Relaxed structures: Ba6Pt2Au

One point defect at a time was put into Ba6Pt2Au: Ba vacancy; Pt vacancy; Au-on-Pt antisite. The perfect cell has 27 atoms. Its lattice was held, and the atoms relaxed.

Ba6Pt2Au (P-31m), relaxed in r2SCAN+D3(BJ):
{"group": "P-31m", "cell": {"a": 7.967, "c": 7.54}, "sites": [["Au", "1a", 0, 0, 0], ["Ba", "6k", 0, 0.3463, 0.7732], ["Pt", "2c", "1/3", "2/3", 0]]}

A neutral Ba vacancy in Ba6Pt2Au (P-31m), 27-atom cell, relaxed in r2SCAN:
26
Lattice="4.0129 -6.9505 7.6752 4.0129 6.9505 7.6752 -8.0257 0 7.6752" pbc="T T T"
Ba 1.401 -2.365 5.918
Ba -2.809 0 5.946
Ba 1.401 2.365 5.918
Pt 0.048 -4.5 7.59
Pt 0.048 4.5 7.59
Au -0.036 0 7.683
Ba 2.575 -4.536 9.364
Ba -1.392 -2.448 9.378
Ba -5.24 0 9.374
Ba 2.765 0 9.398
Ba -1.392 2.448 9.378
Ba 2.575 4.536 9.364
Ba -2.644 -4.531 13.649
Ba -2.644 4.531 13.649
Ba 1.418 -2.393 13.672
Ba -2.706 0 13.665
Ba 5.159 0 13.741
Ba 1.418 2.393 13.672
Pt -0.006 -4.618 15.338
Pt -0.006 4.618 15.338
Pt -3.997 -2.304 15.36
Au 0.067 0 15.421
Au 8.005 0 15.355
Pt -3.997 2.304 15.36
Ba -1.393 -2.4 17.076
Ba -1.393 2.4 17.076

A neutral Ba vacancy in Ba6Pt2Au (P-31m), 27-atom cell, relaxed in PBEsol:
26
Lattice="3.9453 -6.8335 7.386 3.9453 6.8335 7.386 -7.8906 0 7.386" pbc="T T T"
Ba 1.372 -2.323 5.676
Ba -2.765 0 5.688
Ba 1.372 2.323 5.676
Pt 0.038 -4.436 7.317
Pt 0.038 4.436 7.317
Au -0.042 0 7.387
Ba 2.537 -4.459 9.036
Ba -1.37 -2.397 9.047
Ba -5.159 0 9.047
Ba -1.37 2.397 9.047
Ba 2.537 4.459 9.036
Ba 2.709 0 9.058
Ba -2.604 -4.467 13.103
Ba 1.385 -2.344 13.131
Ba -2.626 0 13.143
Ba 1.385 2.344 13.131
Ba -2.604 4.467 13.103
Ba 5.074 0 13.197
Pt -0.013 -4.544 14.758
Pt -3.928 -2.265 14.775
Au 7.868 0 14.779
Pt -3.928 2.265 14.775
Pt -0.013 4.544 14.758
Au 0.109 0 14.877
Ba -1.366 -2.354 16.457
Ba -1.366 2.354 16.457

A neutral Ba vacancy in Ba6Pt2Au (P-31m), 27-atom cell, relaxed in r2SCAN+D3(BJ):
26
Lattice="3.9834 -6.8995 7.5399 3.9834 6.8995 7.5399 -7.9669 0 7.5399" pbc="T T T"
Ba 1.382 -2.353 5.794
Ba -2.799 0 5.789
Ba 1.382 2.353 5.794
Pt 0.035 -4.494 7.475
Au -0.049 0 7.543
Pt 0.035 4.494 7.475
Ba 2.556 -4.512 9.229
Ba -1.387 -2.434 9.241
Ba -5.201 0 9.238
Ba -1.387 2.434 9.241
Ba 2.556 4.512 9.229
Ba 2.734 0 9.258
Ba -2.628 -4.504 13.364
Ba 1.406 -2.365 13.403
Ba -2.656 0 13.413
Ba 1.406 2.365 13.403
Ba -2.628 4.504 13.364
Ba 5.128 0 13.464
Pt -0.012 -4.586 15.059
Pt -3.968 -2.288 15.087
Au 7.953 0 15.08
Pt -3.968 2.288 15.087
Pt -0.012 4.586 15.059
Au 0.123 0 15.198
Ba -1.38 -2.38 16.804
Ba -1.38 2.38 16.804

A neutral Pt vacancy in Ba6Pt2Au (P-31m), 27-atom cell, relaxed in r2SCAN:
{"group": "R32", "cell": {"a": 13.901, "c": 23.026}, "sites": [["Au", "9d", 0, 0.3292, 0], ["Ba", "18f", 0.1034, 0.8853, 0.7416], ["Ba", "18f", 0.1036, 0.8861, 0.4064], ["Ba", "18f", 0.1044, 0.5607, 0.7444], ["Pt", "6c", 0, 0, 0.3327], ["Pt", "9d", 0, 0.6682, 0]]}

A neutral Pt vacancy in Ba6Pt2Au (P-31m), 27-atom cell, relaxed in PBEsol:
{"group": "R32", "cell": {"a": 13.667, "c": 22.158}, "sites": [["Au", "9d", 0, 0.3294, 0], ["Ba", "18f", 0.1036, 0.8854, 0.7429], ["Ba", "18f", 0.1038, 0.8864, 0.4076], ["Ba", "18f", 0.105, 0.5605, 0.745], ["Pt", "6c", 0, 0, 0.3325], ["Pt", "9d", 0, 0.6683, 0]]}

A neutral Pt vacancy in Ba6Pt2Au (P-31m), 27-atom cell, relaxed in r2SCAN+D3(BJ):
{"group": "R32", "cell": {"a": 13.799, "c": 22.62}, "sites": [["Au", "9d", 0, 0.3293, 0], ["Ba", "18f", 0.1035, 0.8855, 0.743], ["Ba", "18f", 0.1036, 0.8859, 0.4079], ["Ba", "18f", 0.1057, 0.878, 0.0788], ["Pt", "6c", 0, 0, 0.3329], ["Pt", "9d", 0, 0.6685, 0]]}

A neutral Au-on-Pt antisite in Ba6Pt2Au (P-31m), 27-atom cell, relaxed in r2SCAN:
{"group": "R32", "cell": {"a": 13.901, "c": 23.026}, "sites": [["Au", "3a", 0, 0, 0], ["Au", "9d", 0, 0.3321, 0], ["Ba", "18f", 0.1023, 0.8846, 0.7412], ["Ba", "18f", 0.1034, 0.886, 0.407], ["Ba", "18f", 0.1057, 0.8787, 0.0763], ["Pt", "6c", 0, 0, 0.3327], ["Pt", "9d", 0, 0.666, 0]]}

A neutral Au-on-Pt antisite in Ba6Pt2Au (P-31m), 27-atom cell, relaxed in PBEsol:
{"group": "R32", "cell": {"a": 13.667, "c": 22.158}, "sites": [["Au", "3a", 0, 0, 0], ["Au", "9d", 0, 0.3322, 0], ["Ba", "18f", 0.1026, 0.8849, 0.7424], ["Ba", "18f", 0.1037, 0.8861, 0.4083], ["Ba", "18f", 0.106, 0.8791, 0.0773], ["Pt", "6c", 0, 0, 0.3328], ["Pt", "9d", 0, 0.6659, 0]]}

A neutral Au-on-Pt antisite in Ba6Pt2Au (P-31m), 27-atom cell, relaxed in r2SCAN+D3(BJ):
{"group": "R32", "cell": {"a": 13.799, "c": 22.62}, "sites": [["Au", "3a", 0, 0, 0], ["Au", "9d", 0, 0.332, 0], ["Ba", "18f", 0.1025, 0.8848, 0.7427], ["Ba", "18f", 0.1035, 0.886, 0.4084], ["Ba", "18f", 0.1058, 0.8789, 0.0777], ["Pt", "6c", 0, 0, 0.3327], ["Pt", "9d", 0, 0.6661, 0]]}
